Relaxed structures: LiMnI4

In LiMnI4, every Mn atom was replaced by Fe or Ni. Each began in the structure of LiMnI4, and the atoms and the lattice relaxed within its symmetry.

LiMnI4 (P2/m), spin-polarized, unstable to distortion according to a learned potential, relaxed in rev-vdW-DF2 (VASP):
{"group": "P2/m", "cell": {"a": 6.939, "b": 4.057, "c": 6.99, "beta": 107.42}, "sites": [["I", "2m", 0.2483, 0, 0.7364], ["I", "2n", 0.2392, 0.5, 0.2614], ["Li", "1a", 0, 0, 0], ["Mn", "1f", 0, 0.5, 0.5]]}

LiFeI4 (P2/m), spin-polarized, relaxed in rev-vdW-DF2 (VASP):
{"group": "P2/m", "cell": {"a": 6.903, "b": 4.016, "c": 6.986, "beta": 107.26}, "sites": [["Fe", "1f", 0, 0.5, 0.5], ["I", "2m", 0.2469, 0, 0.7349], ["I", "2n", 0.2416, 0.5, 0.2616], ["Li", "1a", 0, 0, 0]]}

LiNiI4 (P2/m), spin-polarized, relaxed in rev-vdW-DF2 (VASP):
{"group": "P2/m", "cell": {"a": 6.63, "b": 3.967, "c": 6.907, "beta": 105.51}, "sites": [["I", "2m", 0.2385, 0, 0.7148], ["I", "2n", 0.2454, 0.5, 0.2558], ["Li", "1a", 0, 0, 0], ["Ni", "1f", 0, 0.5, 0.5]]}
